MoZn2 (R-3m)

MoZn2 was modelled from MoPd2 (R-3m) by replacing Pd by Zn.

r2SCAN: meta-GGA DFT, gave the structure
HSE06: hybrid DFT, relaxed for itself

Computing times, on virtual CPUs of a shared AMD EPYC server
Method | k-points | One run
r2SCAN | 15×15×15 | 44 s on 1 CPU
r2SCAN+SOC | 15×15×15 | 45 s on 2 CPUs
HSE06 | 12×12×12 | 24 s on 6 CPUs
One run is the wall time to compute the 3-atom cell from scratch, at fixed geometry with those k-points, plus any analysis of its bands, orbitals and charges, which differs between methods.

The plasma energy is the unscreened one, from the bands' slopes on the Fermi surface, which was sampled on a fine grid of its own, and not on the k-mesh. It is not the plasmon's energy, which is shifted by transitions between bands. Among metals that have been measured, Drude fits to optical data mostly come within 10% of such values for simple and noble metals. They are up to about 40% lower for transition metals and their compounds, and lower still for strongly correlated ones. The mean over directions is a root mean square. The product ρλ of resistivity and mean free path follows from the Fermi surface alone, which was sampled on a fine grid of its own, and not on the k-mesh. It assumes one mean free path λ for all electrons, and gives neither ρ nor λ by itself. The smaller it is, the less resistivity a thin film's or wire's surfaces add. As a guide to real films it is rough: among metals that have been measured, fits to resistivity against thickness match it for some, and are larger for most, at times tenfold. The mean over directions is a harmonic one, and can be far from the value in any one direction: here the values in the basal plane and along c differ by a factor of up to 1.9. HSE06 tends to make a metal's bands too wide and its moments too large, so a GGA is often nearer to measurement.

The crystal is trigonal (R-3m). Its primitive cell in extended XYZ format, in Å:
3
Lattice="1.3819 2.3935 0 -1.3819 2.3935 0 0 -1.5956 6.6646" pbc="T T T"
Mo 0 0 0
Zn 0 0 4.413
Zn 0 3.191 2.252

Formation energy (eV/atom): r2SCAN gives 0.136, HSE06 gives 0.165
Volume per atom (Å³): r2SCAN gives 14.70, HSE06 gives 14.98
Drude plasma energy (mean over directions), in eV: r2SCAN gives 5.19
Resistivity times mean free path, ρλ (mean over directions), in 10⁻¹⁶ Ω m²: r2SCAN gives 10.52

It has no band gap in r2SCAN, and the states at the Fermi level are mainly Mo d. It has none in HSE06 either.

At 0 K, PBEsol in a DFT program finds it unstable against strain, though HSE06 finds no imaginary vibration at the zone centre. In r2SCAN it is unstable against its elements.